Relaxed structures: V5GaB2

One point defect at a time was put into V5GaB2: B vacancy; V vacancy (14-fold site); H interstitial. The perfect cell has 32 atoms. Its lattice was held, and the atoms relaxed.

V5GaB2 (I4/mcm), relaxed in r2SCAN:
{"group": "I4/mcm", "cell": {"a": 5.797, "c": 10.882}, "sites": [["B", "8h", 0.116, 0.384, 0], ["Ga", "4a", 0, 0, 0.25], ["V", "4c", 0, 0, 0], ["V", "16l", 0.1702, 0.3298, 0.3672]]}

V5GaB2 (I4/mcm), relaxed in PBEsol:
{"group": "I4/mcm", "cell": {"a": 5.767, "c": 10.826}, "sites": [["B", "8h", 0.1165, 0.3835, 0], ["Ga", "4a", 0, 0, 0.25], ["V", "4c", 0, 0, 0], ["V", "16l", 0.1699, 0.3301, 0.3672]]}

A neutral B vacancy in V5GaB2 (I4/mcm), 32-atom cell, relaxed in r2SCAN:
{"group": "Cmm2", "cell": {"a": 8.198, "b": 10.882, "c": 8.198}, "sites": [["B", "2a", 0, 0, 0.6357], ["B", "2a", 0, 0, 0.8662], ["B", "2b", 0, 0.5, 0.3829], ["B", "4d", 0.115, 0.5, 0.7504], ["B", "4d", 0.1177, 0, 0.2479], ["Ga", "4c", 0.25, 0.25, 0.0056], ["Ga", "4c", 0.25, 0.25, 0.4966], ["V", "4d", 0.2435, 0.5, 0.9995], ["V", "4d", 0.2483, 0, 0.5017], ["V", "4e", 0, 0.1311, 0.4197], ["V", "4e", 0, 0.1316, 0.0778], ["V", "4e", 0, 0.3546, 0.8995], ["V", "4e", 0, 0.3654, 0.5839], ["V", "8f", 0.1637, 0.3719, 0.2518], ["V", "8f", 0.171, 0.1338, 0.7523]]}

A neutral B vacancy in V5GaB2 (I4/mcm), 32-atom cell, relaxed in PBEsol:
{"group": "Cmm2", "cell": {"a": 8.156, "b": 10.826, "c": 8.156}, "sites": [["B", "2a", 0, 0, 0.6352], ["B", "2a", 0, 0, 0.8667], ["B", "2b", 0, 0.5, 0.3837], ["B", "4d", 0.1159, 0.5, 0.7503], ["B", "4d", 0.1186, 0, 0.2478], ["Ga", "4c", 0.25, 0.25, 0.0055], ["Ga", "4c", 0.25, 0.25, 0.4965], ["V", "4d", 0.2435, 0.5, 0.9994], ["V", "4d", 0.2484, 0, 0.5015], ["V", "4e", 0, 0.1312, 0.4193], ["V", "4e", 0, 0.1316, 0.0783], ["V", "4e", 0, 0.3553, 0.9004], ["V", "4e", 0, 0.3654, 0.5839], ["V", "8f", 0.1631, 0.3717, 0.2516], ["V", "8f", 0.1709, 0.1338, 0.7523]]}

A neutral V vacancy (14-fold site) in V5GaB2 (I4/mcm), 32-atom cell, relaxed in r2SCAN:
{"group": "C2/m", "cell": {"a": 8.198, "b": 10.882, "c": 8.198, "beta": 90.0}, "sites": [["B", "4i", 0.1349, 0.5, 0.7513], ["B", "4i", 0.1395, 0, 0.2571], ["B", "4i", 0.2425, 0.5, 0.1408], ["B", "4i", 0.2491, 0, 0.634], ["Ga", "4g", 0, 0.2579, 0], ["Ga", "4h", 0, 0.2461, 0.5], ["V", "2b", 0, 0.5, 0], ["V", "2c", 0, 0, 0.5], ["V", "2d", 0, 0.5, 0.5], ["V", "8j", 0.0745, 0.1282, 0.7588], ["V", "8j", 0.0791, 0.3666, 0.2529], ["V", "8j", 0.2398, 0.1275, 0.0738], ["V", "8j", 0.248, 0.3662, 0.5793]]}

A neutral V vacancy (14-fold site) in V5GaB2 (I4/mcm), 32-atom cell, relaxed in PBEsol:
{"group": "C2/m", "cell": {"a": 8.156, "b": 10.826, "c": 8.156, "beta": 90.0}, "sites": [["B", "4i", 0.1345, 0.5, 0.7515], ["B", "4i", 0.1392, 0, 0.2573], ["B", "4i", 0.2424, 0.5, 0.1401], ["B", "4i", 0.2488, 0, 0.6339], ["Ga", "4g", 0, 0.258, 0], ["Ga", "4h", 0, 0.2461, 0.5], ["V", "2b", 0, 0.5, 0], ["V", "2c", 0, 0, 0.5], ["V", "2d", 0, 0.5, 0.5], ["V", "8j", 0.0746, 0.1284, 0.7588], ["V", "8j", 0.0795, 0.3665, 0.2528], ["V", "8j", 0.24, 0.128, 0.0743], ["V", "8j", 0.2481, 0.3664, 0.5795]]}

A neutral H interstitial in V5GaB2 (I4/mcm), 32-atom cell, relaxed in r2SCAN:
{"group": "Amm2", "cell": {"a": 8.198, "b": 8.198, "c": 10.882}, "sites": [["B", "4c", 0.1167, 0, 0.2493], ["B", "4c", 0.3842, 0, 0.7498], ["B", "4d", 0, 0.1159, 0.7502], ["B", "4e", 0.5, 0.1169, 0.2507], ["Ga", "8f", 0.2506, 0.2492, 0.5], ["H", "2a", 0, 0, 0.0001], ["V", "4c", 0.1697, 0, 0.6173], ["V", "4c", 0.1702, 0, 0.8837], ["V", "4c", 0.3298, 0, 0.3825], ["V", "4c", 0.3332, 0, 0.1169], ["V", "4d", 0, 0.1676, 0.3825], ["V", "4d", 0, 0.1702, 0.1163], ["V", "4e", 0.5, 0.169, 0.8834], ["V", "4e", 0.5, 0.1701, 0.6174], ["V", "8f", 0.2498, 0.2498, 0.75]]}

A neutral H interstitial in V5GaB2 (I4/mcm), 32-atom cell, relaxed in PBEsol:
{"group": "Amm2", "cell": {"a": 8.156, "b": 8.156, "c": 10.826}, "sites": [["B", "4c", 0.1171, 0, 0.2495], ["B", "4c", 0.3836, 0, 0.7498], ["B", "4d", 0, 0.1163, 0.7502], ["B", "4e", 0.5, 0.1173, 0.2506], ["Ga", "8f", 0.2505, 0.2493, 0.5], ["H", "2a", 0, 0, 0.0001], ["V", "4c", 0.1696, 0, 0.6173], ["V", "4c", 0.1703, 0, 0.8835], ["V", "4c", 0.3301, 0, 0.3826], ["V", "4c", 0.333, 0, 0.1169], ["V", "4d", 0, 0.1676, 0.3826], ["V", "4d", 0, 0.1702, 0.1166], ["V", "4e", 0.5, 0.1689, 0.8833], ["V", "4e", 0.5, 0.1698, 0.6172], ["V", "8f", 0.2499, 0.2499, 0.75]]}
